Relaxed structures: TaTiW2

The Ti and Ta atoms of TaTiW2 were arranged in different patterns on the sites that they share. All patterns used one cell of 16 atoms with 8 of these sites, and the atoms and the lattice relaxed.

TaTiW2 (Pm-3m), relaxed in PBEsol (GPAW):
{"group": "Pm-3m", "cell": {"a": 6.358}, "sites": [["Ta", "1a", 0, 0, 0], ["Ta", "3d", 0, 0, 0.5], ["Ti", "1b", 0.5, 0.5, 0.5], ["Ti", "3c", 0, 0.5, 0.5], ["W", "8g", 0.2511, 0.2511, 0.2511]]}

TaTiW2 (P42/mmc), relaxed in PBEsol (GPAW):
{"group": "P4_2/mmc", "cell": {"a": 6.356, "c": 6.365}, "sites": [["Ta", "2a", 0, 0, 0], ["Ta", "2d", 0, 0.5, 0.5], ["Ti", "2b", 0.5, 0.5, 0], ["Ti", "2c", 0, 0.5, 0], ["W", "8n", 0.2511, 0.2511, 0.25]]}

TaTiW2 (P4/mmm), relaxed in r2SCAN (VASP):
{"group": "P4/mmm", "cell": {"a": 3.215, "c": 6.359}, "sites": [["Ta", "1a", 0, 0, 0], ["Ti", "1b", 0, 0, 0.5], ["W", "2h", 0.5, 0.5, 0.2511]]}

TaTiW2 (P4/mmm), relaxed in PBEsol (GPAW):
{"group": "P4/mmm", "cell": {"a": 3.187, "c": 6.326}, "sites": [["Ta", "1a", 0, 0, 0], ["Ti", "1b", 0, 0, 0.5], ["W", "2h", 0.5, 0.5, 0.2522]]}
